Relaxed structures: MoN

In MoN, one Mo atom in 16 (site 1 of 2) was replaced by Nb, In or W. All runs used one cell of 32 atoms, in which the atoms and the lattice relaxed.

Nb substituting for Mo (site 1 of 2) in MoN (P63mc), 1 in 16, relaxed in PBEsol:
32
Lattice="-0.0009 4.9289 2.845 0.0009 -4.9289 2.845 11.262 -0.002 0" pbc="T T T"
Mo 8.37 -0.002 0
N 1.365 -0.827 1.408
N 7.025 -0.824 1.419
N 4.217 0.822 1.424
N 9.831 0.819 1.425
Mo 5.593 -2.418 1.512
Mo 11.212 -2.416 1.507
Mo 2.773 2.439 1.499
Mo 8.402 2.408 1.515
Mo 2.742 -4.894 2.845
Mo 5.568 -4.926 2.845
Mo 11.181 -4.926 2.845
N 1.387 -3.271 2.845
N 7.024 -3.288 2.845
N 4.11 -1.662 2.845
N 9.696 -1.652 2.845
Mo 5.594 -0.11 2.845
Mo 11.211 -0.106 2.845
Nb 2.77 0.047 2.845
Mo 8.402 0.1 2.845
N 1.254 1.635 2.845
N 6.89 1.637 2.845
N 4.205 3.301 2.845
N 9.835 3.287 2.845
Mo 5.593 -2.418 4.178
Mo 11.212 -2.416 4.183
Mo 2.773 2.439 4.191
Mo 8.402 2.408 4.175
N 1.365 -0.827 4.282
N 7.025 -0.824 4.271
N 4.217 0.822 4.266
N 9.831 0.819 4.265

In substituting for Mo (site 1 of 2) in MoN (P63mc), 1 in 16, relaxed in PBEsol:
32
Lattice="-0.0019 4.9693 2.8496 0.0019 -4.9693 2.8496 11.3011 -0.0043 0" pbc="T T T"
N 1.316 -0.86 1.349
Mo 5.622 -2.375 1.421
N 7.097 -0.824 1.405
N 9.871 0.833 1.444
N 4.364 0.863 1.398
Mo 11.229 -2.43 1.522
Mo 2.775 2.391 1.516
Mo 8.427 2.397 1.495
Mo 2.766 -4.862 2.85
Mo 8.42 -4.874 2.85
Mo 11.217 -4.925 2.85
N 1.369 -3.276 2.85
N 6.996 -3.286 2.85
N 4.183 -1.764 2.85
N 9.705 -1.682 2.85
Mo 5.643 -0.135 2.85
Mo 11.219 -0.139 2.85
In 2.782 -0.031 2.85
Mo 8.428 0.088 2.85
N 6.929 1.629 2.85
N 1.136 1.672 2.85
N 9.819 3.345 2.85
N 4.143 3.352 2.85
Mo 5.614 4.886 2.85
Mo 11.229 -2.43 4.177
Mo 2.775 2.391 4.184
Mo 8.427 2.397 4.204
Mo 5.622 -2.375 4.279
N 7.097 -0.824 4.295
N 9.871 0.833 4.255
N 4.364 0.863 4.301
N 1.316 -0.86 4.35

W substituting for Mo (site 1 of 2) in MoN (P63mc), 1 in 16, relaxed in PBEsol:
32
Lattice="-0.0008 4.9231 2.8416 0.0008 -4.9231 2.8416 11.2513 -0.0018 0" pbc="T T T"
N 1.4 -0.816 1.431
N 7.021 -0.823 1.418
N 4.205 0.81 1.429
N 9.832 0.818 1.419
Mo 5.585 -2.407 1.509
Mo 11.208 -2.406 1.51
Mo 2.77 2.406 1.506
Mo 8.396 2.402 1.51
Mo 2.734 -4.9 2.842
Mo 8.359 -4.914 2.842
N 1.383 -3.279 2.842
N 7.011 -3.285 2.842
N 4.059 -1.63 2.842
N 9.686 -1.645 2.842
Mo 5.592 -0.107 2.842
Mo 11.198 -0.106 2.842
W 2.768 0.101 2.842
Mo 8.395 0.102 2.842
N 1.25 1.63 2.842
N 6.875 1.639 2.842
N 4.197 3.286 2.842
N 9.823 3.282 2.842
Mo 5.547 4.912 2.842
Mo 11.169 4.912 2.842
Mo 5.585 -2.407 4.174
Mo 11.208 -2.406 4.173
Mo 2.77 2.406 4.177
Mo 8.396 2.402 4.173
N 1.4 -0.816 4.252
N 7.021 -0.823 4.265
N 4.205 0.81 4.254
N 9.832 0.818 4.264
